Trigonal SrMnTeO6 from first principles

The starting structure is a calculated one from the Alexandria database (agm005078378).

The geometry is from PBEsol (our DFT code, 420 eV cutoff) under symmetry constraints. Single-point runs followed with LDA+U (VASP; U = 3.9 eV on Mn d, U = 4.38 eV on Mo d). Values from the hybrid HSE06 (our DFT code) follow a separate relaxation.

Computing times, on virtual CPUs of a shared AMD EPYC server
Method | k-points | One run
PBEsol (our DFT code) | 7×7×6 | 1.8 min on 1 CPU
LDA+U (VASP) | 7×7×6 | not given
r2SCAN (our DFT code) | 7×7×6 | 64 s on 1 CPU
MS-PBEl (VASP) | 7×7×6 | not given
DD-r2SCANH (our DFT code) | 4×4×3 | 1.9 min on 2 CPUs
HSE06 (our DFT code) | 7×7×6 | 77 s on 8 CPUs
One run is the wall time to compute the 9-atom cell from scratch, at fixed geometry with those k-points, plus any analysis of its bands, orbitals and charges, which differs between methods. One run of DD-r2SCANH (our DFT code) leaves out the run for its permittivity.

Spin-orbit coupling is left out of the properties listed below, though the crystal holds Te. The formation energy's elemental references include antiferromagnetic fcc Mn. Bulk SrMnTeO6 was computed with parallel spins. At its relaxed geometry under PBEsol, the lower of two antiparallel starts ends within 15 meV per magnetic atom, so the true order is left open.

Band gap (eV): PBEsol gives 1.13, HSE06 gives 4.06, LDA+U gives 2.23
Formation energy (eV/atom): PBEsol gives −1.892, HSE06 gives −1.828
Spin moment per atom (μB): PBEsol gives 0.33, HSE06 gives 0.33, LDA+U gives 0.33
Volume per atom (Å³): PBEsol gives 13.36, HSE06 gives 13.40

In PBEsol the valence edge is mainly O p and Mn d; the conduction edge is mainly Mn d. PBEsol+DMFT in the program w2dynamics has no result, as its self-consistent loop didn't settle.

At 0 K, PBEsol finds no imaginary vibration at the zone centre.

data_SrMnTeO6
_symmetry_space_group_name_H-M 'P312'
_symmetry_Int_Tables_number 149
_cell_length_a 5.078
_cell_length_b 5.078
_cell_length_c 5.386
_cell_angle_alpha 90
_cell_angle_beta 90
_cell_angle_gamma 120
loop_
_atom_site_label
_atom_site_fract_x
_atom_site_fract_y
_atom_site_fract_z
O1 0.0067 0.6246 0.3003
Mn1 0.3333 0.6667 0.5
Sr1 0 0 0
Te1 0.6667 0.3333 0.5